Crystal record: MgCdO2 (I-42d)

This crystal was built from MgCdTe2 (I-42d) by replacing Te by O.

Method
Our DFT code relaxed the cell in r2SCAN, with our DFT code's soft PAW datasets, plane waves to 500 eV, Gaussian smearing of 0.02 eV. That geometry also served for the hybrid HSE06 (VASP).

Computing times, on virtual CPUs of a shared AMD EPYC server
Method | k-points | One run
r2SCAN (our DFT code) | 7×7×7 | 42 s on 1 CPU
r2SCAN (VASP) | 7×7×7 | not given
r2SCAN+D3(BJ)-ATM (our DFT code) | 7×7×7 | 21 s on 1 CPU
MVS (VASP) | 7×7×7 | not given
HSE06 (VASP) | 4×4×4 | not given
DD-RSH-CAM (our DFT code) | 4×4×4 | 81 s on 1 CPU
One run is the wall time to compute the 8-atom cell from scratch, at fixed geometry with those k-points, plus any analysis of its bands, orbitals and charges, which differs between methods. One run of DD-RSH-CAM (our DFT code) leaves out the run for its permittivity.

For the thermal conductivity, force constants were fitted to randomly displaced supercells, with k-meshes of their own, for the phonons' Boltzmann equation with three-phonon, four-phonon and isotope scattering. The crystal is perfect, ordered and at its 0 K volume, and conduction and scattering by electrons are left out. With r2SCAN or PBEsol, half of about 90 measured crystals came within a fifth and nine in ten within a factor of 2, not counting the softest and most anharmonic, for which no value is given. A random alloy can conduct several times less than an ordered one, and tens of times less if its masses differ widely. A learned potential lacks long-range dipole forces, and is typically 10 to 25% from DFT.

Structure
The crystal is tetragonal (I-42d). Its primitive cell in extended XYZ format, in Å:
8
Lattice="-2.428 2.428 4.6947 2.428 -2.428 4.6947 2.428 2.428 -4.6947" pbc="T T T"
Mg 0 2.428 2.347
Mg 0 0 0
Cd 2.428 0 2.347
Cd 0 0 4.695
O 1.214 1.414 3.521
O 1.414 -1.214 5.868
O 1.214 1.014 -1.174
O 1.014 3.642 1.174

Properties
Band gap (eV): r2SCAN gives 1.67, HSE06 gives 2.67
Formation energy (eV/atom): r2SCAN gives −2.003
Volume per atom (Å³): r2SCAN gives 13.84
Mean lattice thermal conductivity at 300 K (W/(m K)): r2SCAN gives 13.01

In r2SCAN the gap is direct; the valence edge is mainly O p; the conduction edge is mainly Cd s and O s. The hybrid DD-RSH-CAM in our DFT code disagrees on the band gap, giving 4.02 eV.

Stability
At 0 K, r2SCAN finds no imaginary vibration at the zone centre.